Relaxed structures from a DFT study of interstitial Cr in PbTiO3 (P4mm)

They can include metastable forms and reference structures, such as a clean host or a free molecule. Learned potentials proposed many of the starting structures, and made any amorphous part.

A periodic cell (1 Cr, 36 O, 12 Pb and 12 Ti atoms, charge +1, net moment 3 μB), relaxed in DD-RSH-CAM:
61
Lattice="7.6846 -3.8423 4.4826 3.8423 7.6846 -4.4826 -3.8423 7.6846 4.4826" pbc="T T T"
Cr 3.834 7.664 -2.667
O 3.917 5.722 -2.649
Ti 5.828 5.684 -2.265
Ti 1.875 5.718 -2.156
O 1.878 1.907 -0.709
O 5.865 5.668 -0.555
O 1.855 9.69 -0.526
O 1.86 5.684 -0.369
Pb 0.044 7.659 0.145
Pb 7.695 7.655 0.146
Pb 3.824 11.519 0.11
Pb -0.011 11.638 0.142
Pb 0.066 3.821 0.154
Pb 7.727 3.815 0.206
Pb 3.861 3.861 0.179
Pb 3.81 7.625 0.314
O 5.73 0.016 1.644
O 3.83 1.924 1.718
O 7.619 1.904 1.688
O 5.749 3.847 1.75
O -0.001 5.752 1.714
O 3.85 5.757 1.742
O 7.677 5.782 1.736
O 1.925 7.681 1.718
O 5.756 7.66 1.685
O 0.02 9.599 1.696
O 3.836 9.586 1.665
O 1.958 11.522 1.702
O 1.939 0.004 1.847
O 1.92 3.825 1.767
O 9.576 3.913 1.844
O 0.013 1.923 1.87
Ti 1.911 9.623 2.144
Ti 5.738 9.577 2.063
Ti 5.778 1.923 2.172
Ti 5.784 5.743 2.199
Ti 1.906 5.759 2.161
Ti 9.543 5.825 2.249
Ti 1.985 1.97 2.263
O 5.785 -1.945 3.747
O -1.945 5.774 3.808
O 5.787 9.634 3.778
O 5.786 1.889 3.89
O 1.9 5.766 3.879
O 5.783 5.761 3.911
O 1.921 9.628 3.853
O 2.004 1.965 3.977
Pb 3.875 3.868 4.503
Pb -0.069 7.739 4.605
Pb 3.839 7.761 4.607
O -0.012 5.764 6.117
O 5.748 7.652 6.123
O 5.756 -0.011 6.172
O 3.846 1.944 6.175
O 1.957 3.844 6.164
O 5.717 3.832 6.175
O 3.832 5.704 6.163
Ti 1.868 5.827 6.514
Ti 5.828 5.825 6.529
Ti 5.792 1.886 6.577
Pb 3.811 3.955 7.965

A periodic cell (1 Cr, 36 O, 12 Pb and 12 Ti atoms, net moment 2 μB), relaxed in DD-RSH-CAM:
61
Lattice="7.6846 -3.8423 4.4826 3.8423 7.6846 -4.4826 -3.8423 7.6846 4.4826" pbc="T T T"
O 3.925 5.706 -2.555
Cr 3.818 7.651 -2.589
Ti 5.83 5.688 -2.207
Ti 1.881 5.704 -2.112
O 1.863 1.895 -0.726
O 5.879 5.632 -0.495
O 1.818 9.723 -0.496
O 1.859 5.631 -0.325
Pb 0.031 7.692 0.119
Pb 7.716 7.659 0.113
Pb 3.82 11.549 0.101
Pb 0.054 3.815 0.165
Pb 7.738 3.808 0.23
Pb 3.848 3.85 0.203
Pb -0.022 11.615 0.18
Pb 3.813 7.647 0.341
O 5.722 0.01 1.616
O 3.825 1.916 1.747
O 7.63 1.887 1.686
O -0.013 5.732 1.691
O 7.695 5.785 1.722
O 1.9 7.692 1.726
O 5.769 7.676 1.672
O 0.011 9.626 1.69
O 3.836 9.596 1.676
O 1.963 11.535 1.723
O 1.911 3.806 1.79
O 5.772 3.837 1.756
O 3.849 5.749 1.755
O 1.931 -0.003 1.924
O 0.004 1.917 1.943
O 9.557 3.912 1.936
Ti 5.776 9.626 2.004
Ti 1.88 5.76 2.128
Ti 5.787 1.9 2.164
Ti 5.797 5.756 2.162
Ti 1.9 9.636 2.15
Ti 1.974 1.956 2.297
Ti 9.549 5.83 2.28
O 5.817 -1.97 3.718
O -1.989 5.846 3.749
O 5.853 9.689 3.721
O 1.845 5.802 3.846
O 5.829 1.833 3.877
O 5.834 5.802 3.871
O 1.893 9.648 3.86
O 1.974 1.948 4.005
Pb 3.868 3.884 4.54
Pb -0.049 7.711 4.631
Pb 3.852 7.733 4.589
O 3.863 1.884 6.016
O 5.806 3.843 6.021
O 1.872 3.865 6.002
O 3.826 5.811 5.995
O -0.021 5.783 6.125
O 5.755 7.648 6.119
O 5.763 -0.015 6.169
Ti 5.768 1.921 6.52
Ti 1.908 5.786 6.491
Ti 5.78 5.794 6.52
Pb 3.828 3.861 8.199

A periodic cell (36 O, 12 Pb and 12 Ti atoms), relaxed in HSE06:
60
Lattice="7.6846 -3.8423 4.4826 3.8423 7.6846 -4.4826 -3.8423 7.6846 4.4826" pbc="T T T"
Pb 3.835 7.682 -4.324
O 3.836 5.762 -2.79
Ti 5.759 5.76 -2.314
O 1.935 1.926 -0.607
O 1.93 5.749 -0.598
O 5.764 5.76 -0.598
O 1.917 9.599 -0.593
Pb 0.003 3.837 0.167
Pb 3.83 3.835 0.161
Pb 7.678 3.843 0.165
Pb -0.005 7.682 0.164
Pb 3.843 7.669 0.165
Pb 7.677 7.675 0.161
Pb -0.009 11.521 0.155
Pb 3.836 11.524 0.154
O 1.91 0 1.697
O 5.757 -0.011 1.703
O -0.009 1.912 1.706
O 3.832 1.913 1.705
O 7.673 1.911 1.708
O 1.918 3.834 1.704
O 5.754 3.833 1.72
O 9.599 3.835 1.704
O -0.004 5.75 1.697
O 3.833 5.756 1.715
O 7.675 5.755 1.714
O 1.91 7.677 1.702
O 5.756 7.676 1.71
O -0.005 9.598 1.69
O 3.835 9.598 1.703
O 1.912 11.526 1.696
Ti 1.915 1.913 2.177
Ti 5.754 1.913 2.175
Ti 9.603 1.912 2.167
Ti 1.916 5.758 2.169
Ti 5.756 5.751 2.178
Ti 9.6 5.76 2.17
Ti 1.916 9.606 2.158
Ti 5.758 9.599 2.167
O 5.747 -1.93 3.891
O 1.922 1.909 3.895
O 5.757 1.905 3.898
O -1.917 5.765 3.884
O 1.912 5.759 3.89
O 5.765 5.756 3.898
O 1.917 9.603 3.875
O 5.758 9.609 3.887
Pb 3.83 3.839 4.648
Pb -0.009 7.682 4.641
Pb 3.833 7.679 4.643
O 5.753 -0.009 6.19
O 3.836 1.912 6.19
O 1.91 3.837 6.181
O 5.758 3.836 6.182
O -0.006 5.753 6.178
O 3.836 5.755 6.187
O 5.757 7.681 6.178
Ti 5.761 1.921 6.65
Ti 5.756 5.761 6.637
Ti 1.91 5.759 6.656

A periodic cell (1 Cr, 36 O, 12 Pb and 12 Ti atoms, charge +6, net moment 2 μB), relaxed in HSE06:
61
Lattice="7.6846 -3.8423 4.4826 3.8423 7.6846 -4.4826 -3.8423 7.6846 4.4826" pbc="T T T"
O 3.812 5.76 -2.911
Ti 1.945 9.459 -2.253
O 6.814 7.082 -0.771
O 2.075 2.019 -0.688
O 1.981 5.666 -0.631
O 2.003 9.454 -0.529
Pb 3.73 3.848 -0.013
Pb 11.316 3.942 -0.041
Pb 0.105 7.682 0.045
Pb 3.965 7.677 0.062
Pb 7.593 3.822 0.179
Pb 7.674 7.671 0.935
Ti 1.78 13.402 1.263
O 1.931 -0.015 1.554
O -0.063 1.879 1.648
O 1.979 3.796 1.592
O 3.828 9.534 1.607
O -0.019 9.589 1.599
O 1.962 11.586 1.592
O 9.509 3.802 1.71
O 3.874 5.773 1.662
O 1.823 7.642 1.699
O 3.822 1.661 1.847
O 7.573 1.873 1.849
O -0.031 5.678 1.761
O 7.589 5.726 1.901
O 5.747 7.671 1.887
O 5.625 3.782 1.984
Ti 1.95 9.679 1.966
O 5.608 -0.043 2.063
Ti 9.56 1.89 2.13
Ti 1.802 1.969 2.069
Ti 1.992 5.744 2.093
Cr 3.704 -0.125 2.218
Ti 5.593 9.658 2.241
Ti 5.77 1.946 2.429
Ti 5.62 5.64 2.379
Pb 0.11 7.916 3.698
O 1.857 9.595 3.704
O 1.775 2.016 3.791
O 1.98 5.712 3.81
O 5.651 -2.119 3.932
O -1.955 5.751 3.924
O 5.498 9.733 3.965
O 5.576 5.742 4.106
O 5.686 1.86 4.182
Pb 0.133 3.775 4.375
Pb 7.618 -0.005 4.538
Pb 7.469 7.547 4.511
Pb 3.741 3.781 4.579
Pb 3.71 7.728 4.621
O -0.002 5.93 5.981
O 5.714 7.698 6.091
O 1.815 3.819 6.166
O 5.723 -0.073 6.256
O 3.773 1.918 6.265
O 5.784 3.822 6.314
O 3.775 5.742 6.308
Ti 5.689 5.821 6.545
Ti 5.842 2.017 6.551
Ti 1.937 5.664 6.691

A periodic cell (1 Cr, 36 O, 12 Pb and 12 Ti atoms, charge +1, net moment 3 μB), relaxed in HSE06:
61
Lattice="7.6846 -3.8423 4.4826 3.8423 7.6846 -4.4826 -3.8423 7.6846 4.4826" pbc="T T T"
O 3.899 5.703 -2.65
Cr 3.816 7.647 -2.645
Ti 5.817 5.693 -2.268
Ti 1.891 5.738 -2.181
O 1.882 1.913 -0.683
O 5.854 5.674 -0.544
O 1.86 9.677 -0.52
O 1.869 5.693 -0.404
Pb 0.054 3.823 0.128
Pb 0.036 7.661 0.132
Pb 7.689 7.661 0.132
Pb 3.829 11.516 0.099
Pb -0.004 11.62 0.117
Pb 7.713 3.825 0.172
Pb 3.861 3.856 0.167
Pb 3.815 7.631 0.302
O 5.737 0.015 1.64
O 3.836 1.916 1.715
O 7.64 1.907 1.698
O 5.752 3.847 1.749
O 0.002 5.752 1.71
O 3.851 5.753 1.739
O 7.679 5.781 1.732
O 1.921 7.682 1.718
O 5.76 7.663 1.689
O 0.018 9.599 1.699
O 3.836 9.591 1.667
O 1.954 11.521 1.695
O 1.929 0.004 1.831
O 1.917 3.823 1.758
O 9.557 3.901 1.842
O 0.012 1.914 1.853
Ti 1.908 9.626 2.147
Ti 5.741 9.582 2.075
Ti 5.787 1.923 2.174
Ti 5.787 5.742 2.199
Ti 1.905 5.756 2.159
Ti 9.549 5.817 2.244
Ti 1.983 1.963 2.251
O 5.78 -1.94 3.776
O -1.946 5.779 3.825
O 5.793 9.64 3.804
O 5.79 1.887 3.905
O 1.904 5.765 3.89
O 5.787 5.763 3.926
O 1.924 9.633 3.871
O 1.997 1.956 3.976
Pb 3.868 3.865 4.511
Pb -0.06 7.735 4.582
Pb 3.837 7.754 4.599
O -0.015 5.767 6.116
O 5.748 7.673 6.134
O 5.764 -0.013 6.168
O 3.847 1.934 6.178
O 1.945 3.844 6.166
O 5.726 3.837 6.181
O 3.828 5.716 6.166
Ti 1.868 5.828 6.527
Ti 5.822 5.835 6.541
Ti 5.795 1.888 6.581
Pb 3.825 3.951 8.005

A periodic cell (1 Cr, 36 O, 12 Pb and 12 Ti atoms, net moment 2 μB), relaxed in HSE06:
61
Lattice="7.6846 -3.8423 4.4826 3.8423 7.6846 -4.4826 -3.8423 7.6846 4.4826" pbc="T T T"
O 3.901 5.697 -2.575
Cr 3.808 7.643 -2.582
Ti 1.894 5.721 -2.15
Ti 5.816 5.701 -2.226
O 1.865 1.893 -0.692
O 5.86 5.651 -0.499
O 1.834 9.702 -0.498
O 1.868 5.655 -0.371
Pb 0.043 3.819 0.144
Pb 0.024 7.691 0.11
Pb 7.712 7.663 0.106
Pb 3.826 11.549 0.093
Pb 3.844 3.846 0.184
Pb 7.722 3.815 0.2
Pb -0.019 11.597 0.158
Pb 3.819 7.655 0.321
O 5.733 0.007 1.624
O 3.83 1.913 1.737
O 7.646 1.892 1.693
O -0.01 5.737 1.692
O 7.691 5.782 1.711
O 1.898 7.693 1.729
O 5.777 7.683 1.689
O 0.009 9.621 1.696
O 3.843 9.605 1.695
O 1.959 11.533 1.709
O 1.907 3.812 1.774
O 5.769 3.837 1.752
O 3.849 5.746 1.756
O 1.924 -0.004 1.888
O 0 1.913 1.904
O 9.547 3.891 1.918
Ti 5.777 9.627 2.033
Ti 1.887 5.763 2.136
Ti 5.792 1.904 2.165
Ti 5.794 5.757 2.164
Ti 1.904 9.637 2.152
Ti 1.967 1.951 2.272
Ti 9.556 5.816 2.263
O 5.813 -1.969 3.756
O -1.989 5.837 3.777
O 5.851 9.686 3.767
O 5.825 1.841 3.89
O 1.857 5.802 3.864
O 5.832 5.801 3.887
O 1.901 9.649 3.877
O 1.962 1.94 3.995
Pb 3.864 3.88 4.53
Pb -0.034 7.707 4.611
Pb 3.854 7.73 4.587
O 3.864 1.893 6.03
O 5.795 3.844 6.043
O 1.882 3.866 6.018
O 3.829 5.799 6.019
O -0.016 5.784 6.128
O 5.757 7.658 6.137
O 5.765 -0.014 6.165
Ti 5.771 1.919 6.531
Ti 1.91 5.787 6.51
Ti 5.78 5.798 6.538
Pb 3.832 3.855 8.234

A periodic cell (1 Cr, 36 O, 12 Pb and 12 Ti atoms, charge +2, atomic moments summing to 3.4 μB), relaxed in r2SCAN:
61
Lattice="7.6846 -3.8423 4.4826 3.8423 7.6846 -4.4826 -3.8423 7.6846 4.4826" pbc="T T T"
O 3.842 5.749 -2.641
Cr 3.844 7.678 -2.617
Ti 5.822 5.694 -2.269
O 1.897 1.916 -0.644
O 1.846 5.669 -0.509
O 5.849 5.663 -0.513
O 1.846 9.684 -0.5
Pb 0.027 3.789 0.092
Pb 3.867 3.844 0.128
Pb 7.705 3.838 0.098
Pb 0.019 7.678 0.099
Pb 7.684 7.664 0.088
Pb 3.827 11.517 0.078
Pb 0.008 11.601 0.062
Pb 3.822 7.641 0.286
O 5.758 0.029 1.649
O 3.841 1.916 1.735
O 7.681 1.915 1.705
O 5.765 3.833 1.747
O 7.689 5.75 1.721
O 0.015 5.751 1.713
O 3.842 5.75 1.742
O 1.921 7.678 1.725
O 5.767 7.661 1.69
O 0.012 9.612 1.695
O 3.83 9.602 1.673
O 1.926 11.533 1.701
O 1.933 0.003 1.838
O 0.005 1.923 1.85
O 1.918 3.835 1.768
O 9.596 3.842 1.85
Ti 1.9 9.621 2.147
Ti 5.748 9.589 2.065
Ti 5.771 1.92 2.176
Ti 9.534 1.86 2.221
Ti 5.782 5.737 2.185
Ti 1.901 5.756 2.192
Ti 9.54 5.822 2.232
Ti 1.986 1.978 2.255
O 5.791 -1.94 3.82
O 5.811 9.654 3.831
O 5.793 1.886 3.938
O -1.953 5.793 3.854
O 5.803 5.774 3.946
O 1.922 9.636 3.907
O 1.985 1.962 4.014
O 1.909 5.785 3.956
Pb 3.866 3.859 4.5
Pb 3.812 7.714 4.548
Pb -0.06 7.726 4.555
O -0.017 5.774 6.147
O 5.757 7.707 6.145
O 5.758 -0.015 6.18
O 3.854 1.938 6.17
O 5.742 3.848 6.184
O 1.946 3.856 6.169
O 3.846 5.753 6.157
Ti 1.887 5.822 6.532
Ti 5.805 1.895 6.571
Ti 5.812 5.813 6.551
Pb 3.822 3.883 8.067
